Relaxed structures: V3WCr

Films of V3WCr with (001) faces were cut to different thicknesses. Each has the bulk's composition, and bare surfaces. Indices refer to the conventional cell of the ordered crystal (C2/m). On the tetragonal axes of the simpler crystal in which V and Cr aren't told apart, (001) is of the type {101}. The in-plane lattice was held at the bulk's, and all atoms relaxed.

V3WCr (C2/m), relaxed in PBEsol:
{"group": "C2/m", "cell": {"a": 15.121, "b": 2.966, "c": 5.959, "beta": 101.55}, "sites": [["Cr", "4i", 0.103, 0, 0.5516], ["V", "4i", 0.1034, 0, 0.0519], ["V", "4i", 0.1988, 0.5, 0.354], ["V", "4i", 0.1997, 0.5, 0.8456], ["W", "4i", 0.0003, 0.5, 0.7459]]}

The (001) surface of V3WCr (C2/m), 5.8 Å film, relaxed in r2SCAN:
10
Lattice="2.9846 0 0 -1.4923 7.6077 0 0 0 18.2335" pbc="T T F"
V 0 1.547 6.701
V 0 4.523 7.208
W 0 7.321 7.649
V 1.492 2.598 8.267
Cr 1.492 5.52 8.764
Cr 0 0.888 9.469
V 0 3.81 9.967
W 0 6.695 10.585
V 1.492 1.886 11.025
V 1.492 4.861 11.533

The (001) surface of V3WCr (C2/m), 5.8 Å film, relaxed in PBEsol:
10
Lattice="2.9664 0 0 -1.4832 7.5608 0 0 0 18.2335" pbc="T T F"
V 0 1.545 6.716
V 0 4.506 7.217
W 0 7.281 7.654
V 1.483 2.593 8.275
Cr 1.483 5.482 8.772
Cr 0 0.887 9.462
V 0 3.775 9.959
W 0 6.649 10.579
V 1.483 1.863 11.016
V 1.483 4.824 11.518

The (001) surface of V3WCr (C2/m), 11.7 Å film, relaxed in r2SCAN:
20
Lattice="2.9846 0 0 -1.4923 7.6077 0 0 0 24.0722" pbc="T T F"
V 0 1.585 6.673
V 0 4.509 7.257
W 0 7.368 7.614
V 1.492 2.611 8.289
Cr 1.492 5.553 8.747
Cr 0 0.906 9.414
V 0 3.814 9.976
W 0 6.742 10.539
V 1.492 2.022 11.155
V 1.492 4.91 11.71
V 0 0.299 12.362
V 0 3.187 12.917
W 0 6.074 13.533
V 1.492 1.394 14.096
Cr 1.492 4.303 14.658
Cr 1.492 7.264 15.325
V 0 2.598 15.783
W 0 5.449 16.458
V 1.492 0.7 16.816
V 1.492 3.624 17.4

The (001) surface of V3WCr (C2/m), 11.7 Å film, relaxed in PBEsol:
20
Lattice="2.9664 0 0 -1.4832 7.5608 0 0 0 24.0722" pbc="T T F"
V 0 1.549 6.708
V 0 4.449 7.293
W 0 7.305 7.638
V 1.483 2.589 8.321
Cr 1.483 5.501 8.769
Cr 0 0.899 9.43
V 0 3.774 9.997
W 0 6.689 10.551
V 1.483 2.006 11.172
V 1.483 4.875 11.717
V 0 0.302 12.355
V 0 3.171 12.901
W 0 6.048 13.521
V 1.483 1.403 14.075
Cr 1.483 4.278 14.642
Cr 1.483 7.237 15.303
V 0 2.588 15.751
W 0 5.433 16.434
V 1.483 0.728 16.779
V 1.483 3.628 17.364

The (001) surface of V3WCr (C2/m), 17.5 Å film, relaxed in r2SCAN:
30
Lattice="2.9846 0 0 -1.4923 7.6077 0 0 0 29.911" pbc="T T F"
V 0 1.557 6.642
V 0 4.482 7.234
W 0 7.341 7.58
V 1.492 2.585 8.266
Cr 1.492 5.526 8.727
Cr 0 0.892 9.385
V 0 3.796 9.959
W 0 6.731 10.499
V 1.492 2.012 11.14
V 1.492 4.908 11.696
V 0 0.312 12.329
V 0 3.187 12.93
W 0 6.095 13.504
V 1.492 1.392 14.103
Cr 1.492 4.314 14.647
Cr 1.492 7.302 15.264
V 0 2.617 15.808
W 0 5.521 16.407
V 1.492 0.822 16.981
V 1.492 3.698 17.582
V 1.492 6.709 18.215
V 0 1.997 18.771
W 0 4.886 19.412
V 1.492 0.213 19.952
Cr 1.492 3.117 20.526
Cr 1.492 6.09 21.184
V 0 1.424 21.645
W 0 4.276 22.331
V 0 7.135 22.677
V 1.492 2.452 23.269

The (001) surface of V3WCr (C2/m), 17.5 Å film, relaxed in PBEsol:
30
Lattice="2.9664 0 0 -1.4832 7.5608 0 0 0 29.911" pbc="T T F"
V 0 1.524 6.705
V 0 4.421 7.296
W 0 7.281 7.632
V 1.483 2.565 8.327
Cr 1.483 5.475 8.773
Cr 0 0.886 9.427
V 0 3.755 10.005
W 0 6.675 10.536
V 1.483 1.994 11.182
V 1.483 4.87 11.726
V 0 0.308 12.348
V 0 3.164 12.944
W 0 6.06 13.511
V 1.483 1.394 14.106
Cr 1.483 4.283 14.649
Cr 1.483 7.262 15.262
V 0 2.59 15.805
W 0 5.485 16.4
V 1.483 0.82 16.967
V 1.483 3.676 17.563
V 1.483 6.675 18.185
V 0 1.991 18.729
W 0 4.87 19.375
V 1.483 0.23 19.906
Cr 1.483 3.099 20.484
Cr 1.483 6.07 21.138
V 0 1.419 21.584
W 0 4.264 22.279
V 0 7.125 22.615
V 1.483 2.46 23.206
